Relaxed structures: Au3In4

One point defect at a time was put into Au3In4: In vacancy (10-fold site); Au vacancy (next to 1 Au and 7 In); B interstitial. The perfect cell has 28 atoms. Its lattice was held, and the atoms relaxed.

A neutral In vacancy (10-fold site) in Au3In4 (C2/m), 28-atom cell, relaxed in r2SCAN:
27
Lattice="7.594 -4.4537 -0.0113 -7.594 -4.4537 0.0113 -5.1005 0 -9.4753" pbc="T T T"
Au -1.343 -6.617 -9.458
Au -5.028 -4.454 -9.453
Au -1.343 -2.291 -9.458
In -6.33 -6.697 -8.169
In -10.155 -4.454 -8.16
In -6.33 -2.211 -8.169
In -2.537 -4.454 -8
Au 2.51 -4.454 -6.823
Au -1.295 -6.653 -6.684
Au -5.047 -4.454 -6.68
Au -1.295 -2.255 -6.684
In -7.625 -4.454 -5.698
In -3.913 -6.83 -5.53
In 0.129 -4.454 -5.538
In -3.913 -2.077 -5.53
In -1.27 -6.672 -3.862
In -5.053 -4.454 -3.857
In -1.27 -2.235 -3.862
Au -7.616 -4.454 -2.835
Au -3.791 -6.638 -2.74
Au -0.064 -4.454 -2.746
Au -3.791 -2.27 -2.74
In 4.987 -4.454 -1.462
In 1.251 -6.65 -1.436
In 1.251 -2.258 -1.436
In -2.56 -4.454 -1.178
Au -7.598 -4.454 -0.099

A neutral In vacancy (10-fold site) in Au3In4 (C2/m), 28-atom cell, relaxed in PBEsol:
27
Lattice="7.5441 -4.4285 -0.0132 -7.5441 -4.4285 0.0132 -5.0645 0 -9.4088" pbc="T T T"
Au -1.331 -6.581 -9.394
Au -4.991 -4.429 -9.388
Au -1.331 -2.276 -9.394
In -6.289 -6.652 -8.112
In -10.08 -4.429 -8.102
In -6.289 -2.205 -8.112
In -2.517 -4.429 -7.954
Au 2.494 -4.429 -6.786
Au -1.286 -6.614 -6.644
Au -5.011 -4.429 -6.638
Au -1.286 -2.243 -6.644
In -7.575 -4.429 -5.654
In -3.886 -6.79 -5.493
In 0.128 -4.429 -5.501
In -3.886 -2.067 -5.493
In -1.261 -6.632 -3.833
In -5.016 -4.429 -3.827
In -1.261 -2.225 -3.833
Au -7.566 -4.429 -2.807
Au -3.769 -6.607 -2.715
Au -0.054 -4.429 -2.722
Au -3.769 -2.25 -2.715
In 1.241 -6.617 -1.42
In 4.959 -4.429 -1.444
In 1.241 -2.24 -1.42
In -2.541 -4.429 -1.181
Au -7.549 -4.429 -0.092

A neutral Au vacancy (next to 1 Au and 7 In) in Au3In4 (C2/m), 28-atom cell, relaxed in r2SCAN:
27
Lattice="7.594 -4.4537 -0.0113 -7.594 -4.4537 0.0113 -5.1005 0 -9.4753" pbc="T T T"
Au -1.306 -6.68 -9.455
Au -5.1 -4.454 -9.452
Au -1.306 -2.227 -9.455
Au 2.496 -4.454 -9.384
In -6.312 -6.736 -8.096
In -10.208 -4.454 -8.095
In -2.539 -4.454 -8.133
In -6.312 -2.171 -8.096
Au -1.296 -6.656 -6.678
Au -5.056 -4.454 -6.676
Au -1.296 -2.252 -6.678
In -3.943 -6.867 -5.757
In 0.198 -4.454 -5.758
In -3.943 -2.041 -5.757
In -7.632 -4.454 -5.643
In -1.293 -6.634 -3.852
In 2.532 -4.454 -3.877
In -1.293 -2.274 -3.852
In -5.012 -4.454 -3.845
Au -7.616 -4.454 -2.798
Au -3.82 -6.689 -2.744
Au -0.008 -4.454 -2.747
Au -3.82 -2.218 -2.744
In 1.22 -6.719 -1.34
In -2.561 -4.454 -1.303
In 5.075 -4.454 -1.343
In 1.22 -2.188 -1.34

A neutral Au vacancy (next to 1 Au and 7 In) in Au3In4 (C2/m), 28-atom cell, relaxed in PBEsol:
27
Lattice="7.5441 -4.4285 -0.0132 -7.5441 -4.4285 0.0132 -5.0645 0 -9.4088" pbc="T T T"
Au -1.297 -6.643 -9.39
Au -5.064 -4.429 -9.385
Au -1.297 -2.214 -9.39
Au 2.481 -4.429 -9.319
In -2.519 -4.429 -8.074
In -6.272 -6.691 -8.047
In -10.133 -4.429 -8.04
In -6.272 -2.166 -8.047
Au -1.287 -6.616 -6.638
Au -5.019 -4.429 -6.635
Au -1.287 -2.241 -6.638
In -3.928 -6.849 -5.726
In 0.225 -4.429 -5.731
In -3.928 -2.008 -5.726
In -7.581 -4.429 -5.6
In -1.283 -6.595 -3.832
In -4.976 -4.429 -3.825
In 2.519 -4.429 -3.819
In -1.283 -2.263 -3.832
Au -7.565 -4.429 -2.762
Au -3.792 -6.647 -2.718
Au -0.01 -4.429 -2.723
Au -3.792 -2.21 -2.718
In 1.212 -6.678 -1.325
In -2.543 -4.429 -1.294
In 5.038 -4.429 -1.327
In 1.212 -2.179 -1.325

A neutral B interstitial in Au3In4 (C2/m), 28-atom cell, relaxed in r2SCAN:
29
Lattice="7.594 -4.4537 -0.0113 -7.594 -4.4537 0.0113 -5.1005 0 -9.4753" pbc="T T T"
Au -1.237 -6.55 -9.415
Au -5.094 -4.434 -9.398
Au 2.349 -4.434 -9.418
Au -1.237 -2.318 -9.415
In -10.156 -4.434 -8.798
In -6.343 -6.667 -8.002
In -2.53 -4.434 -8.006
In -6.343 -2.201 -8.002
Au -1.377 -6.827 -6.62
Au -5.091 -4.434 -6.642
Au 2.738 -4.434 -6.631
Au -1.377 -2.041 -6.62
B -10.088 -4.434 -6.493
In -0.015 -4.434 -5.781
In -3.867 -6.59 -5.506
In -7.557 -4.434 -5.49
In -3.867 -2.277 -5.506
In -1.242 -6.623 -3.756
In 2.507 -4.434 -3.776
In -1.242 -2.245 -3.756
In -5.061 -4.434 -3.644
Au -3.798 -6.68 -2.7
Au -7.633 -4.434 -2.692
Au 0 -4.434 -2.709
Au -3.798 -2.188 -2.7
In 5.034 -4.434 -1.366
In 1.229 -6.644 -1.291
In -2.516 -4.434 -1.297
In 1.229 -2.224 -1.291

A neutral B interstitial in Au3In4 (C2/m), 28-atom cell, relaxed in PBEsol:
29
Lattice="7.5441 -4.4285 -0.0132 -7.5441 -4.4285 0.0132 -5.0645 0 -9.4088" pbc="T T T"
Au 2.33 -4.409 -9.351
Au -1.222 -6.509 -9.348
Au -5.058 -4.409 -9.335
Au -1.222 -2.309 -9.348
In -10.085 -4.409 -8.742
In -2.512 -4.409 -7.951
In -6.298 -6.627 -7.944
In -6.298 -2.191 -7.944
Au -1.383 -6.817 -6.591
Au -5.054 -4.409 -6.606
Au 2.75 -4.409 -6.604
Au -1.383 -2.001 -6.591
B -10.026 -4.409 -6.434
In -0.015 -4.409 -5.759
In -3.847 -6.543 -5.455
In -3.847 -2.274 -5.455
In -7.492 -4.409 -5.437
In 2.493 -4.409 -3.76
In -1.232 -6.586 -3.74
In -1.232 -2.231 -3.74
In -5.025 -4.409 -3.605
Au -3.771 -6.644 -2.667
Au -7.582 -4.409 -2.657
Au 0.002 -4.409 -2.69
Au -3.771 -2.174 -2.667
In 5 -4.409 -1.361
In 1.219 -6.604 -1.279
In -2.496 -4.409 -1.284
In 1.219 -2.214 -1.279
